Relaxed structures: CoAl3

In CoAl3, every Co atom was replaced by Ti, Cu or Ag. Each began in the structure of CoAl3, and the atoms and the lattice relaxed within its symmetry.

CoAl3 (P4/mmm), relaxed in LDA (CP2K):
{"group": "P4/mmm", "cell": {"a": 2.702, "c": 7.331}, "sites": [["Al", "1b", 0, 0, 0.5], ["Al", "2h", 0.5, 0.5, 0.2035], ["Co", "1a", 0, 0, 0]]}

TiAl3 (P4/mmm), relaxed in PBEsol (VASP):
{"group": "P4/mmm", "cell": {"a": 2.772, "c": 8.388}, "sites": [["Al", "1b", 0, 0, 0.5], ["Al", "2h", 0.5, 0.5, 0.2413], ["Ti", "1a", 0, 0, 0]]}

TiAl3 (P4/mmm), relaxed in PBE (GPAW):
{"group": "P4/mmm", "cell": {"a": 2.796, "c": 8.444}, "sites": [["Al", "1b", 0, 0, 0.5], ["Al", "2h", 0.5, 0.5, 0.2423], ["Ti", "1a", 0, 0, 0]]}

TiAl3 (P4/mmm), relaxed in LDA (CP2K):
{"group": "P4/mmm", "cell": {"a": 2.738, "c": 8.294}, "sites": [["Al", "1b", 0, 0, 0.5], ["Al", "2h", 0.5, 0.5, 0.2417], ["Ti", "1a", 0, 0, 0]]}

CuAl3 (P4/mmm), relaxed in LDA (CP2K):
{"group": "P4/mmm", "cell": {"a": 2.747, "c": 7.553}, "sites": [["Al", "1b", 0, 0, 0.5], ["Al", "2h", 0.5, 0.5, 0.2207], ["Cu", "1a", 0, 0, 0]]}

AgAl3 (P4/mmm), relaxed in PBE (GPAW):
{"group": "P4/mmm", "cell": {"a": 2.89, "c": 8.04}, "sites": [["Ag", "1a", 0, 0, 0], ["Al", "1b", 0, 0, 0.5], ["Al", "2h", 0.5, 0.5, 0.2484]]}

AgAl3 (P4/mmm), relaxed in LDA (CP2K):
{"group": "P4/mmm", "cell": {"a": 2.832, "c": 7.877}, "sites": [["Ag", "1a", 0, 0, 0], ["Al", "1b", 0, 0, 0.5], ["Al", "2h", 0.5, 0.5, 0.2455]]}

TiAl3 (P4/mmm), held on the lattice of CoAl3, relaxed in PBEsol (VASP):
{"group": "P4/mmm", "cell": {"a": 2.734, "c": 7.419}, "sites": [["Al", "1b", 0, 0, 0.5], ["Al", "2h", 0.5, 0.5, 0.249], ["Ti", "1a", 0, 0, 0]]}

TiAl3 (P4/mmm), held on the lattice of CoAl3, relaxed in PBE (GPAW):
{"group": "P4/mmm", "cell": {"a": 2.759, "c": 7.487}, "sites": [["Al", "1b", 0, 0, 0.5], ["Al", "2h", 0.5, 0.5, 0.2498], ["Ti", "1a", 0, 0, 0]]}

TiAl3 (P4/mmm), held on the lattice of CoAl3, relaxed in LDA (CP2K):
{"group": "P4/mmm", "cell": {"a": 2.702, "c": 7.331}, "sites": [["Al", "1b", 0, 0, 0.5], ["Al", "2h", 0.5, 0.5, 0.2498], ["Ti", "1a", 0, 0, 0]]}
